Relaxed structures: CsCaSbCl6

Biaxial strain was applied to CsCaSbCl6 in the (0001) plane. Positive strain is tensile. Indices refer to the conventional cell of the ordered crystal (P312). The atoms and the rest of the lattice relaxed, so that the only stress is the imposed one.

CsCaSbCl6 (P312), relaxed in PBEsol (GPAW):
{"group": "P312", "cell": {"a": 7.019, "c": 7.488}, "sites": [["Ca", "1d", "1/3", "2/3", 0.5], ["Cl", "6l", 0.3789, 0.0072, 0.7043], ["Cs", "1a", 0, 0, 0], ["Sb", "1f", "2/3", "1/3", 0.5]]}

CsCaSbCl6 (P312), relaxed in r2SCAN (VASP):
{"group": "P312", "cell": {"a": 7.066, "c": 7.64}, "sites": [["Ca", "1d", "1/3", "2/3", 0.5], ["Cl", "6l", 0.3781, 0.0083, 0.701], ["Cs", "1a", 0, 0, 0], ["Sb", "1f", "2/3", "1/3", 0.5]]}

CsCaSbCl6 (P312), relaxed in optB88-vdW (Quantum ESPRESSO):
{"group": "P312", "cell": {"a": 7.122, "c": 7.186}, "sites": [["Ca", "1d", "1/3", "2/3", 0.5], ["Cl", "6l", 0.3867, 0.005, 0.7181], ["Cs", "1a", 0, 0, 0], ["Sb", "1f", "2/3", "1/3", 0.5]]}

CsCaSbCl6 (P312), relaxed in revTPSS (VASP):
{"group": "P312", "cell": {"a": 7.137, "c": 7.718}, "sites": [["Ca", "1d", "1/3", "2/3", 0.5], ["Cl", "6l", 0.3812, 0.009, 0.6992], ["Cs", "1a", 0, 0, 0], ["Sb", "1f", "2/3", "1/3", 0.5]]}

CsCaSbCl6 (P312), relaxed in LDA (SIESTA) (doubtful: it relaxed to a cell whose proportions differ from the given one's by over 8%):
{"group": "P312", "cell": {"a": 7.025, "c": 6.591}, "sites": [["Ca", "1d", "1/3", "2/3", 0.5], ["Cl", "6l", 0.4063, 0.0018, 0.744], ["Cs", "1a", 0, 0, 0], ["Sb", "1f", "2/3", "1/3", 0.5]]}

CsCaSbCl6 (P312), -0.5% biaxial strain in the (0001) plane, relaxed in HSE06 (VASP):
{"group": "P312", "cell": {"a": 7.073, "c": 7.717}, "sites": [["Ca", "1d", "1/3", "2/3", 0.5], ["Cl", "6l", 0.3792, 0.0096, 0.6985], ["Cs", "1a", 0, 0, 0], ["Sb", "1f", "2/3", "1/3", 0.5]]}

CsCaSbCl6 (P312), -0.5% biaxial strain in the (0001) plane, relaxed in PBEsol (GPAW):
{"group": "P312", "cell": {"a": 6.984, "c": 7.544}, "sites": [["Ca", "1d", "1/3", "2/3", 0.5], ["Cl", "6l", 0.3772, 0.007, 0.7034], ["Cs", "1a", 0, 0, 0], ["Sb", "1f", "2/3", "1/3", 0.5]]}

CsCaSbCl6 (P312), -0.5% biaxial strain in the (0001) plane, relaxed in r2SCAN (VASP):
{"group": "P312", "cell": {"a": 7.031, "c": 7.701}, "sites": [["Ca", "1d", "1/3", "2/3", 0.5], ["Cl", "6l", 0.3761, 0.0081, 0.6998], ["Cs", "1a", 0, 0, 0], ["Sb", "1f", "2/3", "1/3", 0.5]]}

CsCaSbCl6 (P312), -0.5% biaxial strain in the (0001) plane, relaxed in optB88-vdW (Quantum ESPRESSO):
{"group": "P312", "cell": {"a": 7.086, "c": 7.268}, "sites": [["Ca", "1d", "1/3", "2/3", 0.5], ["Cl", "6l", 0.3843, 0.0048, 0.7159], ["Cs", "1a", 0, 0, 0], ["Sb", "1f", "2/3", "1/3", 0.5]]}

CsCaSbCl6 (P312), -0.5% biaxial strain in the (0001) plane, relaxed in LDA (SIESTA) (doubtful: it relaxed to a cell whose proportions differ from the given one's by over 8%):
{"group": "P312", "cell": {"a": 6.991, "c": 6.637}, "sites": [["Ca", "1d", "1/3", "2/3", 0.5], ["Cl", "6l", 0.4064, 0.0016, 0.7437], ["Cs", "1a", 0, 0, 0], ["Sb", "1f", "2/3", "1/3", 0.5]]}

CsCaSbCl6 (P312), +0.5% biaxial strain in the (0001) plane, relaxed in HSE06 (VASP):
{"group": "P312", "cell": {"a": 7.144, "c": 7.612}, "sites": [["Ca", "1d", "1/3", "2/3", 0.5], ["Cl", "6l", 0.3822, 0.01, 0.7], ["Cs", "1a", 0, 0, 0], ["Sb", "1f", "2/3", "1/3", 0.5]]}

CsCaSbCl6 (P312), +0.5% biaxial strain in the (0001) plane, relaxed in PBEsol (GPAW):
{"group": "P312", "cell": {"a": 7.054, "c": 7.429}, "sites": [["Ca", "1d", "1/3", "2/3", 0.5], ["Cl", "6l", 0.3807, 0.0074, 0.7054], ["Cs", "1a", 0, 0, 0], ["Sb", "1f", "2/3", "1/3", 0.5]]}

CsCaSbCl6 (P312), +0.5% biaxial strain in the (0001) plane, relaxed in r2SCAN (VASP):
{"group": "P312", "cell": {"a": 7.101, "c": 7.581}, "sites": [["Ca", "1d", "1/3", "2/3", 0.5], ["Cl", "6l", 0.38, 0.0085, 0.7021], ["Cs", "1a", 0, 0, 0], ["Sb", "1f", "2/3", "1/3", 0.5]]}

CsCaSbCl6 (P312), +0.5% biaxial strain in the (0001) plane, relaxed in optB88-vdW (Quantum ESPRESSO):
{"group": "P312", "cell": {"a": 7.157, "c": 7.109}, "sites": [["Ca", "1d", "1/3", "2/3", 0.5], ["Cl", "6l", 0.3888, 0.0051, 0.72], ["Cs", "1a", 0, 0, 0], ["Sb", "1f", "2/3", "1/3", 0.5]]}

CsCaSbCl6 (P312), +0.5% biaxial strain in the (0001) plane, relaxed in LDA (SIESTA) (doubtful: it relaxed to a cell whose proportions differ from the given one's by over 8%):
{"group": "P312", "cell": {"a": 7.061, "c": 6.545}, "sites": [["Ca", "1d", "1/3", "2/3", 0.5], ["Cl", "6l", 0.4059, 0.0021, 0.7441], ["Cs", "1a", 0, 0, 0], ["Sb", "1f", "2/3", "1/3", 0.5]]}

CsCaSbCl6 (P312), +1% biaxial strain in the (0001) plane, relaxed in HSE06 (VASP):
{"group": "P312", "cell": {"a": 7.179, "c": 7.557}, "sites": [["Ca", "1d", "1/3", "2/3", 0.5], ["Cl", "6l", 0.3838, 0.0102, 0.7009], ["Cs", "1a", 0, 0, 0], ["Sb", "1f", "2/3", "1/3", 0.5]]}

CsCaSbCl6 (P312), +1% biaxial strain in the (0001) plane, relaxed in PBEsol (GPAW):
{"group": "P312", "cell": {"a": 7.089, "c": 7.371}, "sites": [["Ca", "1d", "1/3", "2/3", 0.5], ["Cl", "6l", 0.3823, 0.0076, 0.7064], ["Cs", "1a", 0, 0, 0], ["Sb", "1f", "2/3", "1/3", 0.5]]}

CsCaSbCl6 (P312), +1% biaxial strain in the (0001) plane, relaxed in r2SCAN (VASP):
{"group": "P312", "cell": {"a": 7.137, "c": 7.515}, "sites": [["Ca", "1d", "1/3", "2/3", 0.5], ["Cl", "6l", 0.3819, 0.0086, 0.7034], ["Cs", "1a", 0, 0, 0], ["Sb", "1f", "2/3", "1/3", 0.5]]}

CsCaSbCl6 (P312), +1% biaxial strain in the (0001) plane, relaxed in optB88-vdW (Quantum ESPRESSO):
{"group": "P312", "cell": {"a": 7.193, "c": 7.035}, "sites": [["Ca", "1d", "1/3", "2/3", 0.5], ["Cl", "6l", 0.3905, 0.0053, 0.7218], ["Cs", "1a", 0, 0, 0], ["Sb", "1f", "2/3", "1/3", 0.5]]}

CsCaSbCl6 (P312), +1% biaxial strain in the (0001) plane, relaxed in revTPSS (VASP):
{"group": "P312", "cell": {"a": 7.208, "c": 7.62}, "sites": [["Ca", "1d", "1/3", "2/3", 0.5], ["Cl", "6l", 0.384, 0.0094, 0.7004], ["Cs", "1a", 0, 0, 0], ["Sb", "1f", "2/3", "1/3", 0.5]]}

CsCaSbCl6 (P312), +1% biaxial strain in the (0001) plane, relaxed in LDA (SIESTA) (doubtful: it relaxed to a cell whose proportions differ from the given one's by over 8%):
{"group": "P312", "cell": {"a": 7.096, "c": 6.501}, "sites": [["Ca", "1d", "1/3", "2/3", 0.5], ["Cl", "6l", 0.4054, 0.0023, 0.7441], ["Cs", "1a", 0, 0, 0], ["Sb", "1f", "2/3", "1/3", 0.5]]}

CsCaSbCl6 (P312), +1% biaxial strain in the (0001) plane, other dimensions held, relaxed in HSE06 (VASP):
{"group": "P312", "cell": {"a": 7.179, "c": 7.665}, "sites": [["Ca", "1d", "1/3", "2/3", 0.5], ["Cl", "6l", 0.3829, 0.0103, 0.698], ["Cs", "1a", 0, 0, 0], ["Sb", "1f", "2/3", "1/3", 0.5]]}

CsCaSbCl6 (P312), +1% biaxial strain in the (0001) plane, other dimensions held, relaxed in PBEsol (GPAW):
{"group": "P312", "cell": {"a": 7.089, "c": 7.487}, "sites": [["Ca", "1d", "1/3", "2/3", 0.5], ["Cl", "6l", 0.3807, 0.0077, 0.7029], ["Cs", "1a", 0, 0, 0], ["Sb", "1f", "2/3", "1/3", 0.5]]}

CsCaSbCl6 (P312), +1% biaxial strain in the (0001) plane, other dimensions held, relaxed in r2SCAN (VASP):
{"group": "P312", "cell": {"a": 7.137, "c": 7.639}, "sites": [["Ca", "1d", "1/3", "2/3", 0.5], ["Cl", "6l", 0.3802, 0.0088, 0.6998], ["Cs", "1a", 0, 0, 0], ["Sb", "1f", "2/3", "1/3", 0.5]]}

CsCaSbCl6 (P312), +1% biaxial strain in the (0001) plane, other dimensions held, relaxed in optB88-vdW (Quantum ESPRESSO):
{"group": "P312", "cell": {"a": 7.193, "c": 7.192}, "sites": [["Ca", "1d", "1/3", "2/3", 0.5], ["Cl", "6l", 0.3871, 0.0055, 0.716], ["Cs", "1a", 0, 0, 0], ["Sb", "1f", "2/3", "1/3", 0.5]]}

CsCaSbCl6 (P312), +1% biaxial strain in the (0001) plane, other dimensions held, relaxed in LDA (SIESTA) (doubtful: it relaxed to a cell whose proportions differ from the given one's by over 8%):
{"group": "P312", "cell": {"a": 7.096, "c": 6.589}, "sites": [["Ca", "1d", "1/3", "2/3", 0.5], ["Cl", "6l", 0.4044, 0.0025, 0.7411], ["Cs", "1a", 0, 0, 0], ["Sb", "1f", "2/3", "1/3", 0.5]]}
